Relaxed structures: BaV4O6

In BaV4O6, every V atom was replaced by Sb or Ta. Each began in the structure of BaV4O6, and the atoms and the lattice relaxed within its symmetry.

BaV4O6 (P4/mmm), relaxed in SCAN+rVV10 (VASP):
{"group": "P4/mmm", "cell": {"a": 3.905, "c": 7.82}, "sites": [["Ba", "1a", 0, 0, 0], ["O", "1b", 0, 0, 0.5], ["O", "1c", 0.5, 0.5, 0], ["O", "4i", 0, 0.5, 0.255], ["V", "2e", 0, 0.5, 0.5], ["V", "2h", 0.5, 0.5, 0.2566]]}

BaSb4O6 (P4/mmm), unstable to distortion according to a learned potential, relaxed in SCAN+rVV10 (VASP):
{"group": "P4/mmm", "cell": {"a": 4.492, "c": 8.594}, "sites": [["Ba", "1a", 0, 0, 0], ["O", "1b", 0, 0, 0.5], ["O", "1c", 0.5, 0.5, 0], ["O", "4i", 0, 0.5, 0.2212], ["Sb", "2e", 0, 0.5, 0.5], ["Sb", "2h", 0.5, 0.5, 0.2296]]}

BaTa4O6 (P4/mmm), relaxed in SCAN+rVV10 (VASP):
{"group": "P4/mmm", "cell": {"a": 4.168, "c": 8.126}, "sites": [["Ba", "1a", 0, 0, 0], ["O", "1b", 0, 0, 0.5], ["O", "1c", 0.5, 0.5, 0], ["O", "4i", 0, 0.5, 0.24], ["Ta", "2e", 0, 0.5, 0.5], ["Ta", "2h", 0.5, 0.5, 0.2562]]}

BaSb4O6 (P4/mmm), held on the lattice of BaV4O6, relaxed in r2SCAN (VASP):
{"group": "P4/mmm", "cell": {"a": 3.915, "c": 7.85}, "sites": [["Ba", "1a", 0, 0, 0], ["O", "1b", 0, 0, 0.5], ["O", "1c", 0.5, 0.5, 0], ["O", "4i", 0, 0.5, 0.2081], ["Sb", "2e", 0, 0.5, 0.5], ["Sb", "2h", 0.5, 0.5, 0.2419]]}

BaSb4O6 (P4/mmm), held on the lattice of BaV4O6, relaxed in PBEsol (VASP):
{"group": "P4/mmm", "cell": {"a": 3.892, "c": 7.791}, "sites": [["Ba", "1a", 0, 0, 0], ["O", "1b", 0, 0, 0.5], ["O", "1c", 0.5, 0.5, 0], ["O", "4i", 0, 0.5, 0.2064], ["Sb", "2e", 0, 0.5, 0.5], ["Sb", "2h", 0.5, 0.5, 0.2434]]}

BaSb4O6 (P4/mmm), held on the lattice of BaV4O6, relaxed in SCAN+rVV10 (VASP):
{"group": "P4/mmm", "cell": {"a": 3.905, "c": 7.82}, "sites": [["Ba", "1a", 0, 0, 0], ["O", "1b", 0, 0, 0.5], ["O", "1c", 0.5, 0.5, 0], ["O", "4i", 0, 0.5, 0.2075], ["Sb", "2e", 0, 0.5, 0.5], ["Sb", "2h", 0.5, 0.5, 0.2422]]}
